CaLaCu2Sn2 (P-3m1)

CaLaCu2Sn2 was modelled from CaLaCu2Ge2 (P-3m1) by replacing Ge by Sn.

Our DFT code relaxed the cell in r2SCAN, with our DFT code's soft PAW datasets, plane waves to 500 eV, Gaussian smearing of 0.1 eV. A copy was also relaxed with the hybrid HSE06 (our DFT code), PBEsol (our DFT code) and the machine-learned potential PET-MAD-S 1.6.

Computing times, on virtual CPUs of a shared AMD EPYC server
Method | k-points | One run
r2SCAN (our DFT code) | 11×11×5 | 55 s on 1 CPU
PBEsol (our DFT code) | 11×11×5 | 42 s on 1 CPU
rMS-RPBEl (VASP) | 11×11×5 | not given
r2SCAN+SOC (our DFT code) | 11×11×5 | 69 s on 2 CPUs
HSE06 (our DFT code) | 9×9×4 | 60 s on 6 CPUs
PET-MAD-S 1.6 | n/a | under 1 s on 1 CPU
One run is the wall time to compute the 6-atom cell from scratch, at fixed geometry with those k-points, plus any analysis of its bands, orbitals and charges, which differs between methods.

A machine-learned potential finds that this structure, once disturbed, distorts and gains at least 20 meV per atom. HSE06 tends to make a metal's bands too wide and its moments too large, so a GGA is often nearer to measurement. The density of states is a broadened average over interpolated bands, and can be 20% or more from the value at the Fermi level itself.

The crystal is trigonal (P-3m1). Its primitive cell in fractional coordinates:
a, b, c = 4.545, 4.545, 8.013 Å; α, β, γ = 90°, 90°, 120°
Ca 0 0 0
Cu 0.3333 0.6667 0.23
Cu 0.6667 0.3333 0.77
Sn 0.3333 0.6667 0.7563
Sn 0.6667 0.3333 0.2437
La 0 0 0.5

Property | r2SCAN | HSE06 | PBEsol | PET-MAD-S 1.6
Formation energy (eV/atom) | −0.570 | −0.593 | −0.534 | −0.568
Volume per atom (Å³) | 23.89 | 23.99 | 22.75 | 24.01
Bulk modulus (GPa) | 55 | 55 | 60 | 50
Density of states at E_F (states/eV per atom) | 0.53 | 0.39 | 0.48 | n/a
Shear modulus (GPa) | 33 | 39 | 39 | 32
Debye temperature from elasticity (K) | 264 | 286 | 283 | 259
Highest phonon at Γ (cm⁻¹) | n/a | 187 | 194 | 182

It has no band gap in r2SCAN, and the states at the Fermi level are mainly Sn p and La d. It has none in HSE06 either.

At 0 K, PBEsol finds no imaginary vibration at the zone centre.